Relaxed structures: PdTaNbS6

One point defect at a time was put into PdTaNbS6: S vacancy (site 1 of 6); Ta interstitial; H interstitial. The perfect cell has 27 atoms. Its lattice was held, and the atoms relaxed.

A neutral S vacancy (site 1 of 6) in PdTaNbS6 (Cm), 27-atom cell, relaxed in r2SCAN+D3(BJ) (VASP):
26
Lattice="5.9024 -4.9142 0.0545 5.9024 4.9142 0.0545 -4.3627 0 8.9392" pbc="T T T"
Pd 5.907 -4.844 0.059
Pd 5.907 1.568 0.059
S 2.04 -0.011 1.153
S 7.942 1.649 1.207
S 7.641 -1.638 1.309
S -0.885 0.095 2.162
S 5.017 1.543 2.217
Ta 0.91 -1.638 2.604
Ta 1.003 1.518 2.797
Ta 6.905 0.12 2.852
S 2.16 -3.212 4.129
S 2.16 -0.064 4.129
S 2.049 3.276 4.189
S 5.437 3.276 4.827
S 5.404 -3.235 4.866
S 5.404 -0.041 4.866
Nb 0.621 -0.013 6.308
Nb 6.544 -1.638 6.443
Nb 6.523 1.651 6.363
S 2.424 -1.638 6.782
S 2.439 1.616 6.845
S 8.341 0.022 6.899
S -0.56 -1.638 7.737
S -0.479 1.624 7.841
S 5.424 0.014 7.896
Pd 1.426 -1.638 8.919

A neutral S vacancy (site 1 of 6) in PdTaNbS6 (Cm), 27-atom cell, relaxed in PBE+D3(BJ) (VASP):
26
Lattice="5.7844 -4.8598 0.0755 5.7844 4.8598 0.0755 -4.243 0 8.8597" pbc="T T T"
Pd 5.789 -4.789 0.081
Pd 5.789 1.55 0.081
S 2.057 -0.015 1.134
S 7.841 1.635 1.209
S 7.633 -1.62 1.281
S 4.87 -4.756 2.229
S 4.87 1.516 2.229
Ta 0.894 -1.62 2.587
Ta 0.983 1.523 2.726
Ta 6.767 0.097 2.802
S 2.132 -3.181 4.108
S 2.132 -0.058 4.108
S 2.037 3.24 4.154
S 5.294 3.24 4.833
S 5.286 -3.198 4.853
S 5.286 -0.042 4.853
Nb 0.619 -0.005 6.284
Nb 6.43 -1.62 6.43
Nb 6.403 1.625 6.36
S 2.434 -1.62 6.74
S 2.457 1.599 6.786
S 8.241 0.021 6.862
S -0.545 -1.62 7.743
S -0.495 1.612 7.805
S 5.289 0.008 7.88
Pd 1.463 -1.62 8.909

A neutral Ta interstitial in PdTaNbS6 (Cm), 27-atom cell, relaxed in r2SCAN+D3(BJ) (VASP):
28
Lattice="5.9024 -4.9142 0.0545 5.9024 4.9142 0.0545 -4.3627 0 8.9392" pbc="T T T"
Pd 5.901 -1.638 0.076
S 2.009 -0.007 1.138
S 7.925 -1.638 1.225
S 7.911 1.645 1.192
S -0.933 -0.006 2.14
S 4.969 1.645 2.195
S 4.891 -1.638 2.324
Ta 0.849 -1.638 2.598
Ta 6.771 -0.004 2.616
Ta 0.869 1.642 2.562
S 2.049 -3.328 4.12
S 2.049 0.052 4.12
S 1.971 3.276 4.102
Ta 3.771 -1.638 4.77
S 5.436 -3.352 4.857
S -0.393 -1.638 4.874
S 5.436 0.076 4.857
Nb 6.542 -1.638 6.413
Nb 0.68 0.041 6.415
Nb 6.582 1.597 6.47
S 2.559 -1.638 6.812
S 2.463 1.649 6.846
S 8.366 -0.011 6.9
S -0.454 -1.638 7.811
S -0.523 1.637 7.83
S 5.379 0.002 7.885
Pd 7.42 -0.019 9.026
Pd 1.517 1.657 8.972

A neutral H interstitial in PdTaNbS6 (Cm), 27-atom cell, relaxed in r2SCAN+D3(BJ) (VASP):
28
Lattice="5.9024 -4.9142 0.0545 5.9024 4.9142 0.0545 -4.3627 0 8.9392" pbc="T T T"
S 7.922 -1.688 1.193
S 2.009 -0.038 1.166
S 7.922 1.612 1.193
S 4.985 -1.675 2.188
S -0.921 -0.038 2.157
S 4.985 1.599 2.188
Ta 0.88 -1.681 2.633
Ta 6.802 -0.038 2.631
Ta 0.88 1.604 2.633
S 2.012 -3.324 4.116
S 1.991 -0.038 4.142
S 2.012 3.247 4.116
H 4.134 -0.038 4.833
S 5.507 -0.038 4.849
S 5.415 -3.305 4.922
S 5.415 3.229 4.922
Nb 6.579 -1.724 6.441
Nb 0.628 -0.038 6.366
Nb 6.579 1.648 6.441
S 2.471 -1.663 6.841
S 2.471 1.586 6.841
S 8.357 -0.038 6.893
S -0.497 -1.669 7.839
S -0.497 1.593 7.839
S 5.42 -0.038 7.866
Pd 1.535 -1.676 8.975
Pd 1.535 1.599 8.975
Pd 1.532 4.876 8.986
